Pb2Zn2TeSe3 (Fmm2)

Pb2Zn2TeSe3 was built from CdZnTe2 (P-4m2; itself made from CdTe by substitution) by replacing 75% of the Te by Se in an ordered pattern, then replacing Cd by Pb.

PBE: plane-wave DFT (VASP), gave the structure
mBJ: DFT with a model potential (VASP), at the PBE geometry
PET-OMat-S: machine-learned potential, relaxed for itself

Computing times, on virtual CPUs of a shared server
Method | k-points | One run
PBE (VASP) | 4×4×4 | 1.8 min on 1 CPU
mBJ (VASP) | 4×4×4 | 3.2 min on 1 CPU
PET-OMat-S | n/a | under 1 s on 1 CPU
One run is the wall time to compute the 8-atom cell from scratch, at fixed geometry with those k-points, plus any analysis of its bands, orbitals and charges, which differs between methods.

A machine-learned potential finds that this structure, once disturbed, distorts and gains at least 43 meV per atom. Spin-orbit coupling is left out of the properties listed below, though the crystal holds Pb and Te.

The crystal is orthorhombic (Fmm2). Its primitive cell in JSON:
{"lattice_angstrom": [[4.2791, -4.4633, 0.0], [4.2791, 4.4633, 0.0], [-4.2791, 0.0, 6.8244]], "species": ["Zn", "Zn", "Pb", "Pb", "Te", "Se", "Se", "Se"], "fractional": [[0.736, 0.2562, 0.4922], [0.2562, 0.736, 0.4922], [0.982, 0.982, 0.0137], [0.5316, 0.5316, 0.0137], [0.1086, 0.1086, 0.7173], [0.5874, 0.5874, 0.6748], [0.899, 0.399, 0.2981], [0.399, 0.899, 0.2981]]}

At 0 K, PBE finds it unstable against strain, though PBE in the program GPAW finds no imaginary vibration at the zone centre.

Method | Band gap (eV) | Formation energy (eV/atom) | Volume per atom (Å³) | Harmonic-mean electron mass (m_e)
PBE | 0.53 | −0.422 | 32.59 | 0.281
mBJ | 1.32 | n/a | n/a | n/a
PET-OMat-S | n/a | −0.429 | 32.64 | n/a

In PBE the gap is indirect; the valence edge is mainly Se p; the conduction edge is mainly Zn s and Pb p. Local-orbital LDA in the program CP2K disagrees on the volume per atom, giving 29.29 Å³.